Magnetic moments of Cr2AuO4 (Fd-3m)

The starting structure is that of HgMn2O4 (Fddd), with Mn replaced by Cr, and Hg replaced by Au.

VASP relaxed the atoms and the lattice in PBE+U, with PBE PAW potentials (O, Cr_pv, Au), a 520 eV cutoff, Gaussian smearing of 0.05 eV, U = 3.7 eV on Cr d and 5×5×5 k-points along the computed cell's own vectors. r2SCAN was run once at that geometry, with no U, from the same starting spins. Its potential for Cr has the 3p shell in the core. The spins are collinear and spin–orbit coupling is left out, so no moment has an orbital part. An atom's moment is the part within a sphere round it, so the atoms' moments needn't add up to the cell's. In a test, such moments on V to Ni lay typically 0.2 to 0.4 μB from measured ordered moments. In a test, a search of spin orders like the one below ended with antiparallel spins for three in four known antiferromagnets, and with parallel ones for seven in eight ferromagnets.

Computing times, on virtual CPUs of a shared Intel Xeon server
Method | k-points | Work | Runs | Total CPU time
PBE+U (VASP) | 5×5×5 | 1 cell of 14 atoms, relaxed | 6 | 2.5 h
r2SCAN (VASP) | 5×5×5 | 1 cell of 14 atoms, fixed geometry | 1 | 7.6 min
A total includes any relaxation, mostly from another method's geometry, and further runs for band edges, spin states, other properties or references, whose cells and meshes can differ.

In a metal, r2SCAN tends to overstate moments. The PBE+U formation energy is against the pure elements, each relaxed by the same method but with no U on Cr. It includes the fitted corrections of Wang et al. (2021) that the Materials Project uses: −0.687 eV for each O and −1.999 eV for each Cr. In a test on known compounds, such values lay typically 0.05 eV per atom from measured enthalpies, and over 0.18 in one case of ten. It doesn't show whether the crystal is stable against other compounds.

The crystal is cubic, Fd-3m (No. 227, origin choice 1), with a = 8.763 Å. These and the sites are of the conventional cell, and the computed one has 14 atoms.

Element | Site | Position | Spin moment in PBE+U (μB) | Spin moment in r2SCAN (μB)
O | 32e | 0.1455, 0.1455, 0.3545 | −0.15 | −0.12
Cr | 16c | 0.1250, 0.1250, 0.1250 | 2.96 | 2.83
Au | 8b | 0, 0, 1/2 | −0.40 | −0.32

Property | Method and value
Net spin moment of the 14-atom cell | PBE+U gives 10.00 μB, r2SCAN gives 10.00 μB
Formation energy | PBE+U gives −1.634 eV/atom
Volume | PBE+U gives 12.02 Å³ per atom

In PBE+U the state given has antiparallel spins that don't cancel, and no gap or one of under 0.1 eV. Its spins started with sizes of 4 μB on Cr. The crystal was first relaxed from a start with parallel spins, and two other patterns of signs were then tried at that geometry. The first state is the one given. The nearest other had antiparallel spins that cancel, and lay 40 meV per atom of Cr above it. An order that wasn't tried may lie lower. The relaxation kept the symmetry of the atoms and their starting spins. Any distortions of under 0.02 Å were then averaged out. The crystal started in the space group Fddd and ended in Fd-3m.